Crystal record: Pt2SiO4 (Fd-3m)

This crystal was built from Ni2GeO4 (Fd-3m) by replacing Ge by Si, then replacing Ni by Pt.

The geometry is from PBEsol (VASP, 520 eV cutoff) under symmetry constraints. Values from the machine-learned potential PET-OMat-S follow a separate relaxation.

Computing times, on virtual CPUs of a shared server
Method | k-points | One run
PBEsol (VASP) | 7×7×7 | 2.5 min on 1 CPU
PET-OMat-S | n/a | under 1 s on 1 CPU
One run is the wall time to compute the 14-atom cell from scratch, at fixed geometry with those k-points, plus any analysis of its bands, orbitals and charges, which differs between methods.

A machine-learned potential finds that this structure, once disturbed, distorts and gains at least 438 meV per atom. The density of states is a broadened average over interpolated bands, and can be 20% or more from the value at the Fermi level itself.

The crystal is cubic (Fd-3m). Its primitive cell in extended XYZ format, in Å:
14
Lattice="-3.0349 5.2566 0 0 3.5044 4.9559 3.0349 5.2566 0" pbc="T T T"
O 0 7.009 0.815
O 1.358 4.288 0.685
O 0 1.937 0.685
O -1.358 4.288 0.685
O 0 8.576 3.032
O 1.358 6.225 3.032
O 0 3.504 2.902
O -1.358 6.225 3.032
Pt 0 12.265 4.336
Pt 1.517 9.637 4.336
Pt -1.517 9.637 4.336
Pt 0 10.513 1.858
Si 0 3.504 1.239
Si 0 7.009 2.478

At 0 K, PET-OMat-S finds it unstable against strain.

Formation energy (eV/atom): PBEsol gives −0.664
Volume per atom (Å³): PBEsol gives 11.29, PET-OMat-S gives 11.86
Density of states within 0.4 eV of E_F (states/eV per atom): PBEsol gives 0.98

It has no band gap in PBEsol, and the states at the Fermi level are mainly Pt d and O p.